Relaxed structures: FeCoPdNi

Shear strain was applied to FeCoPdNi between [001] and [100]. The strain is the decrease of the right angle between them, in hundredths of a radian. Indices refer to the conventional cell of the ordered crystal (Pmmm). On the tetragonal axes of the simpler crystal in which Fe and Ni aren't told apart, [001] is of the type <100> and [100] is of the type <100>. Only the atoms relaxed in the strained cells.

FeCoPdNi (Pmmm), +1.2% shear strain between [001] and [100], spin-polarized, relaxed in PBEsol (VASP):
{"group": "P2/m", "cell": {"a": 3.559, "b": 3.582, "c": 3.693, "beta": 90.69}, "sites": [["Co", "1e", 0.5, 0.5, 0], ["Fe", "1a", 0, 0, 0], ["Ni", "1g", 0.5, 0, 0.5], ["Pd", "1f", 0, 0.5, 0.5]]}

FeCoPdNi (Pmmm), +2.4% shear strain between [001] and [100], spin-polarized, relaxed in PBEsol (VASP):
{"group": "P2/m", "cell": {"a": 3.559, "b": 3.582, "c": 3.693, "beta": 91.38}, "sites": [["Co", "1e", 0.5, 0.5, 0], ["Fe", "1a", 0, 0, 0], ["Ni", "1g", 0.5, 0, 0.5], ["Pd", "1f", 0, 0.5, 0.5]]}

FeCoPdNi (Pmmm), +3.6% shear strain between [001] and [100], spin-polarized, relaxed in PBEsol (VASP):
{"group": "P2/m", "cell": {"a": 3.56, "b": 3.582, "c": 3.693, "beta": 92.06}, "sites": [["Co", "1e", 0.5, 0.5, 0], ["Fe", "1a", 0, 0, 0], ["Ni", "1g", 0.5, 0, 0.5], ["Pd", "1f", 0, 0.5, 0.5]]}
